Relaxed structures: Au2In2Sn

Superlattices of Au2In2Sn and Au2In2Bi were built with (0001) interfaces. Each has n planes of Sn and then n of Bi, and n was varied. Indices refer to the conventional cell of the ordered crystal (P3m1). Each stands free: its atoms and lattice relaxed, so the two kinds of layer share one in-plane lattice. The two pure crystals are given unstrained, in the same structure.

Au2In2Sn (P3m1), unstable to distortion according to a learned potential, relaxed in r2SCAN (VASP):
{"group": "P3m1", "cell": {"a": 4.45, "c": 7.118}, "sites": [["Au", "1b", "1/3", "2/3", 0.0157], ["Au", "1c", "2/3", "1/3", 0.194], ["In", "1a", 0, 0, 0.3372], ["In", "1c", "2/3", "1/3", 0.6034], ["Sn", "1a", 0, 0, 0.8497]]}

Au4In4SnBi (P3m1), 1 + 1 superlattice, unstable to distortion according to a learned potential, relaxed in PBEsol (VASP):
{"group": "P3m1", "cell": {"a": 4.445, "c": 14.191}, "sites": [["Au", "1b", "1/3", "2/3", 0.0057], ["Au", "1b", "1/3", "2/3", 0.5216], ["Au", "1c", "2/3", "1/3", 0.0889], ["Au", "1c", "2/3", "1/3", 0.6021], ["Bi", "1a", 0, 0, 0.4238], ["In", "1a", 0, 0, 0.1637], ["In", "1a", 0, 0, 0.6708], ["In", "1c", "2/3", "1/3", 0.291], ["In", "1c", "2/3", "1/3", 0.8055], ["Sn", "1a", 0, 0, 0.9268]]}

Au4In4SnBi (P3m1), 2 + 2 superlattice, unstable to distortion according to a learned potential, relaxed in r2SCAN (VASP):
{"group": "P3m1", "cell": {"a": 4.481, "c": 28.649}, "sites": [["Au", "1b", "1/3", "2/3", 0.258], ["Au", "1b", "1/3", "2/3", 0.5135], ["Au", "1b", "1/3", "2/3", 0.7541], ["Au", "1b", "1/3", "2/3", 0.9999], ["Au", "1c", "2/3", "1/3", 0.0435], ["Au", "1c", "2/3", "1/3", 0.3003], ["Au", "1c", "2/3", "1/3", 0.5553], ["Au", "1c", "2/3", "1/3", 0.7986], ["Bi", "1a", 0, 0, 0.2076], ["Bi", "1a", 0, 0, 0.4603], ["In", "1a", 0, 0, 0.0793], ["In", "1a", 0, 0, 0.3341], ["In", "1a", 0, 0, 0.588], ["In", "1a", 0, 0, 0.8332], ["In", "1c", "2/3", "1/3", 0.1438], ["In", "1c", "2/3", "1/3", 0.3999], ["In", "1c", "2/3", "1/3", 0.6563], ["In", "1c", "2/3", "1/3", 0.9004], ["Sn", "1a", 0, 0, 0.7138], ["Sn", "1a", 0, 0, 0.9603]]}

Au4In4SnBi (P3m1), 2 + 2 superlattice, unstable to distortion according to a learned potential, relaxed in PBEsol (VASP):
{"group": "P3m1", "cell": {"a": 4.443, "c": 28.403}, "sites": [["Au", "1b", "1/3", "2/3", 0.0002], ["Au", "1b", "1/3", "2/3", 0.2583], ["Au", "1b", "1/3", "2/3", 0.5136], ["Au", "1b", "1/3", "2/3", 0.7548], ["Au", "1c", "2/3", "1/3", 0.0415], ["Au", "1c", "2/3", "1/3", 0.2983], ["Au", "1c", "2/3", "1/3", 0.5539], ["Au", "1c", "2/3", "1/3", 0.797], ["Bi", "1a", 0, 0, 0.21], ["Bi", "1a", 0, 0, 0.464], ["In", "1a", 0, 0, 0.0793], ["In", "1a", 0, 0, 0.3341], ["In", "1a", 0, 0, 0.5883], ["In", "1a", 0, 0, 0.8332], ["In", "1c", "2/3", "1/3", 0.1429], ["In", "1c", "2/3", "1/3", 0.399], ["In", "1c", "2/3", "1/3", 0.6556], ["In", "1c", "2/3", "1/3", 0.8998], ["Sn", "1a", 0, 0, 0.7151], ["Sn", "1a", 0, 0, 0.9612]]}

Au2In2Bi (P3m1), relaxed in r2SCAN (VASP):
{"group": "P3m1", "cell": {"a": 4.496, "c": 7.26}, "sites": [["Au", "1b", "1/3", "2/3", 0.0377], ["Au", "1c", "2/3", "1/3", 0.2016], ["Bi", "1a", 0, 0, 0.8343], ["In", "1a", 0, 0, 0.334], ["In", "1c", "2/3", "1/3", 0.5924]]}
